Relaxed structures: TiReS2Se2

Biaxial strain was applied to TiReS2Se2 in the (0001) plane. Positive strain is tensile. Indices refer to the conventional cell of the ordered crystal (P-6m2). The atoms and the rest of the lattice relaxed, so that the only stress is the imposed one.

TiReS2Se2 (P-6m2), -0.75% biaxial strain in the (0001) plane, spin-polarized, relaxed in PBE+D3(BJ) (VASP):
{"group": "P-6m2", "cell": {"a": 3.284, "c": 11.741}, "sites": [["Re", "1d", "1/3", "2/3", 0.5], ["S", "2h", "1/3", "2/3", 0.1281], ["Se", "2i", "2/3", "1/3", 0.3589], ["Ti", "1e", "2/3", "1/3", 0]]}

TiReS2Se2 (P-6m2), -1.5% biaxial strain in the (0001) plane, spin-polarized, relaxed in PBE+D3(BJ) (VASP):
{"group": "P-6m2", "cell": {"a": 3.26, "c": 11.772}, "sites": [["Re", "1d", "1/3", "2/3", 0.5], ["S", "2h", "1/3", "2/3", 0.1283], ["Se", "2i", "2/3", "1/3", 0.3576], ["Ti", "1e", "2/3", "1/3", 0]]}

TiReS2Se2 (P-6m2), -2.25% biaxial strain in the (0001) plane, spin-polarized, relaxed in PBE+D3(BJ) (VASP):
{"group": "P-6m2", "cell": {"a": 3.235, "c": 11.827}, "sites": [["Re", "1d", "1/3", "2/3", 0.5], ["S", "2h", "1/3", "2/3", 0.1282], ["Se", "2i", "2/3", "1/3", 0.3566], ["Ti", "1e", "2/3", "1/3", 0]]}

TiReS2Se2 (P-6m2), -2.25% biaxial strain in the (0001) plane, other dimensions held, spin-polarized, relaxed in PBE+D3(BJ) (VASP):
{"group": "P-6m2", "cell": {"a": 3.235, "c": 11.718}, "sites": [["Re", "1d", "1/3", "2/3", 0.5], ["S", "2h", "1/3", "2/3", 0.1292], ["Se", "2i", "2/3", "1/3", 0.3556], ["Ti", "1e", "2/3", "1/3", 0]]}
